Monoclinic Mg2Cd2Zn2SO5 from first principles

Mg2Cd2Zn2SO5 was built from MgCdZnO3 (Cmc21; itself made from ZnO by substitution) by replacing 16.7% of the O by S in an ordered pattern.

Method
Structure relaxed by PBE in the program VASP. Also run on that structure: the hybrid HSE06@PBE (GPAW). Relaxed separately: the machine-learned potential SevenNet-l3i5.

Computing times, on virtual CPUs of a shared server
Method | k-points | One run
PBE (VASP) | 8×5×8 | not given
HSE06@PBE (GPAW) | 4×3×4 | 13 min on 8 CPUs
SevenNet-l3i5 | n/a | under 1 s on 1 CPU
One run is the wall time to compute the 12-atom cell from scratch, at fixed geometry with those k-points, plus any analysis of its bands, orbitals and charges, which differs between methods.

The formation energy's elemental references include the S8 molecule.

Structure
The crystal is monoclinic, Cm (No. 8), with a = 18.419 Å, b = 3.490 Å, c = 5.642 Å, β = 90.0°. Its sites are S 2a (0.4490, 0, 0.351); O 2a (0.8958, 0, 0.860), 2a (0.7807, 0, 0.408), 2a (0.2111, 0, 0.915), 2a (0.1054, 0, 0.370), 2a (0.5606, 0, 0.870); Mg 2a (0.8796, 0, 0.519), 2a (0.1054, 0, 0.007); Zn 2a (0.4512, 0, 0.941), 2a (0.5640, 0, 0.509); Cd 2a (0.7815, 0, 0.013), 2a (0.2156, 0, 0.518).

Properties
Property | PBE | HSE06@PBE | SevenNet-l3i5
Band gap (eV) | 0.20 | 1.12 | n/a
Formation energy (eV/atom) | −1.487 | n/a | −1.471
Volume per atom (Å³) | 15.11 | n/a | 15.07
Bulk modulus (GPa) | n/a | n/a | 93

The PBE gap is so narrow that the bands may be crossed or inverted.

Stability
At 0 K, SevenNet-l3i5 finds no imaginary vibration in a supercell of 24 atoms. Its PBE energy of mixing from MgCdZnO3 and MgCdZnS3 in the Cmc21 structure is +79 meV/atom.